Relaxed structures: SiGe

In SiGe, every Ge atom was replaced by C or Sn. Each began in the structure of SiGe, and the atoms and the lattice relaxed within its symmetry.

SiGe (P63mc), relaxed in optB88-vdW (VASP):
{"group": "P6_3mc", "cell": {"a": 3.936, "c": 6.51}, "sites": [["Ge", "2b", "1/3", "2/3", 0.0006], ["Si", "2b", "1/3", "2/3", 0.3744]]}

SiC (P63mc), relaxed in optB88-vdW (VASP):
{"group": "P6_3mc", "cell": {"a": 3.092, "c": 5.079}, "sites": [["C", "2b", "1/3", "2/3", 0.9997], ["Si", "2b", "1/3", "2/3", 0.3753]]}

SiSn (P63mc), relaxed in optB88-vdW (VASP):
{"group": "P6_3mc", "cell": {"a": 4.269, "c": 7.051}, "sites": [["Si", "2b", "1/3", "2/3", 0.3744], ["Sn", "2b", "1/3", "2/3", 0.0006]]}
